Relaxed structures: Y2PtAl

One point defect at a time was put into Y2PtAl: Al vacancy; Y-on-Al antisite; Pt-on-Al antisite. The perfect cell has 32 atoms. Its lattice was held, and the atoms relaxed.

Y2PtAl (P4/mmm), relaxed in PBEsol:
{"group": "P4/mmm", "cell": {"a": 3.543, "c": 6.881}, "sites": [["Al", "1d", 0.5, 0.5, 0.5], ["Pt", "1c", 0.5, 0.5, 0], ["Y", "2g", 0, 0, 0.2364]]}

A neutral Al vacancy in Y2PtAl (P4/mmm), 32-atom cell, relaxed in r2SCAN:
{"group": "I4/mmm", "cell": {"a": 10.12, "c": 13.925}, "sites": [["Al", "2b", 0, 0, 0.5], ["Al", "4c", 0, 0.5, 0], ["Al", "8h", 0.2495, 0.2495, 0.5], ["Pt", "4d", 0, 0.5, 0.25], ["Pt", "4e", 0, 0, 0.2563], ["Pt", "8f", 0.25, 0.25, 0.25], ["Y", "16n", 0, 0.2449, 0.1289], ["Y", "16n", 0, 0.2518, 0.3665]]}

A neutral Al vacancy in Y2PtAl (P4/mmm), 32-atom cell, relaxed in PBEsol:
{"group": "I4/mmm", "cell": {"a": 10.022, "c": 13.763}, "sites": [["Al", "2b", 0, 0, 0.5], ["Al", "4c", 0, 0.5, 0], ["Al", "8h", 0.2487, 0.2487, 0.5], ["Pt", "4d", 0, 0.5, 0.25], ["Pt", "4e", 0, 0, 0.2573], ["Pt", "8f", 0.25, 0.25, 0.25], ["Y", "16n", 0, 0.2444, 0.1283], ["Y", "16n", 0, 0.2522, 0.3666]]}

A neutral Y-on-Al antisite in Y2PtAl (P4/mmm), 32-atom cell, relaxed in r2SCAN:
{"group": "I4/mmm", "cell": {"a": 10.12, "c": 13.925}, "sites": [["Al", "2b", 0, 0, 0.5], ["Al", "4c", 0, 0.5, 0], ["Al", "8h", 0.2385, 0.2385, 0], ["Pt", "4d", 0, 0.5, 0.25], ["Pt", "4e", 0, 0, 0.2448], ["Pt", "8f", 0.25, 0.25, 0.25], ["Y", "2a", 0, 0, 0], ["Y", "16n", 0, 0.2467, 0.3723], ["Y", "16n", 0, 0.2589, 0.1385]]}

A neutral Y-on-Al antisite in Y2PtAl (P4/mmm), 32-atom cell, relaxed in PBEsol:
{"group": "I4/mmm", "cell": {"a": 10.022, "c": 13.763}, "sites": [["Al", "2b", 0, 0, 0.5], ["Al", "4c", 0, 0.5, 0], ["Al", "8h", 0.2398, 0.2398, 0], ["Pt", "4d", 0, 0.5, 0.25], ["Pt", "4e", 0, 0, 0.2496], ["Pt", "8f", 0.25, 0.25, 0.25], ["Y", "2a", 0, 0, 0], ["Y", "16n", 0, 0.2474, 0.3721], ["Y", "16n", 0, 0.2575, 0.1379]]}

A neutral Pt-on-Al antisite in Y2PtAl (P4/mmm), 32-atom cell, relaxed in r2SCAN:
{"group": "I4/mmm", "cell": {"a": 10.12, "c": 13.925}, "sites": [["Al", "2b", 0, 0, 0.5], ["Al", "4c", 0, 0.5, 0], ["Al", "8h", 0.2458, 0.2458, 0.5], ["Pt", "2a", 0, 0, 0], ["Pt", "4d", 0, 0.5, 0.25], ["Pt", "4e", 0, 0, 0.2626], ["Pt", "8f", 0.25, 0.25, 0.25], ["Y", "16n", 0, 0.2436, 0.1293], ["Y", "16n", 0, 0.2523, 0.3668]]}

A neutral Pt-on-Al antisite in Y2PtAl (P4/mmm), 32-atom cell, relaxed in PBEsol:
{"group": "I4/mmm", "cell": {"a": 10.022, "c": 13.763}, "sites": [["Al", "2b", 0, 0, 0.5], ["Al", "4c", 0, 0.5, 0], ["Al", "8h", 0.2462, 0.2462, 0.5], ["Pt", "2a", 0, 0, 0], ["Pt", "4d", 0, 0.5, 0.25], ["Pt", "4e", 0, 0, 0.2621], ["Pt", "8f", 0.25, 0.25, 0.25], ["Y", "16n", 0, 0.244, 0.1296], ["Y", "16n", 0, 0.2523, 0.3673]]}
